Orthorhombic Ba2Sb2O7 from first principles

Ba2Sb2O7 was derived from Sr2Ta2O7 (Cmcm) by replacing Ta by Sb, then replacing Sr by Ba.

How was it computed?
The geometry is from r2SCAN (VASP, 520 eV cutoff) under symmetry constraints. Values from the machine-learned potential MACE-MPA-0 follow a separate relaxation.

Computing times, on virtual CPUs of a shared Intel Xeon server
Method | k-points | One run
r2SCAN (VASP) | 8×6×8 | 9.9 min on 16 CPUs
HSE06 (VASP) | 4×3×4 | 1.9 h on 16 CPUs
MACE-MPA-0 | n/a | under 1 s on 1 CPU
One run is the wall time to compute the 22-atom cell from scratch, at fixed geometry with those k-points, plus any analysis of its bands, orbitals and charges, which differs between methods.

The density of states is a broadened average over interpolated bands, and can be 20% or more from the value at the Fermi level itself.

What does the calculation predict?
Formation energy (eV/atom): r2SCAN gives −2.211, MACE-MPA-0 gives −2.114
Volume per atom (Å³): r2SCAN gives 15.06, MACE-MPA-0 gives 15.98
Bulk modulus (GPa): MACE-MPA-0 gives 103
Density of states within 0.4 eV of E_F (states/eV per atom): r2SCAN gives 0.28

It has no band gap in r2SCAN, and the states at the Fermi level are mainly O p.

What is known of its stability?
At 0 K, MACE-MPA-0 finds no imaginary vibration in a supercell of 44 atoms.

Where are the atoms?
data_Ba2Sb2O7
_symmetry_space_group_name_H-M 'Cmcm'
_symmetry_Int_Tables_number 63
_cell_length_a 4.065
_cell_length_b 27.896
_cell_length_c 5.843
_cell_angle_alpha 90
_cell_angle_beta 90
_cell_angle_gamma 90
loop_
_atom_site_label
_atom_site_fract_x
_atom_site_fract_y
_atom_site_fract_z
O1 0 0 0
O2 0 0.5485 0.25
O3 0 0.353 0.25
O4 0 0.0985 0.5117
O5 0 0.2028 0.5174
Ba1 0 0.7102 0.25
Ba2 0 0.4477 0.25
Sb1 0 0.1555 0.75
Sb2 0 0.0549 0.25